Relaxed structures: GaAlN2

In GaAlN2, every N atom was replaced by P or As. Each began in the structure of GaAlN2, and the atoms and the lattice relaxed within its symmetry.

GaAlN2 (Pmc21), relaxed in LDA (Quantum ESPRESSO):
{"group": "Pmc2_1", "cell": {"a": 3.124, "b": 5.399, "c": 5.061}, "sites": [["Al", "2a", 0, 0.3339, 0.998], ["Ga", "2b", 0.5, 0.1682, 0.4989], ["N", "2a", 0, 0.3396, 0.3702], ["N", "2b", 0.5, 0.1727, 0.8828]]}

GaAlP2 (Pmc21), relaxed in LDA (Quantum ESPRESSO):
{"group": "Pmc2_1", "cell": {"a": 3.819, "b": 6.607, "c": 6.286}, "sites": [["Al", "2a", 0, 0.3331, 0.0001], ["Ga", "2b", 0.5, 0.166, 0.5009], ["P", "2a", 0, 0.3323, 0.3749], ["P", "2b", 0.5, 0.1662, 0.8741]]}

GaAlAs2 (Pmc21), relaxed in LDA (Quantum ESPRESSO):
{"group": "Pmc2_1", "cell": {"a": 3.968, "b": 6.863, "c": 6.531}, "sites": [["Al", "2a", 0, 0.3331, 0.0002], ["As", "2a", 0, 0.3325, 0.3747], ["As", "2b", 0.5, 0.1668, 0.8743], ["Ga", "2b", 0.5, 0.1658, 0.5008]]}
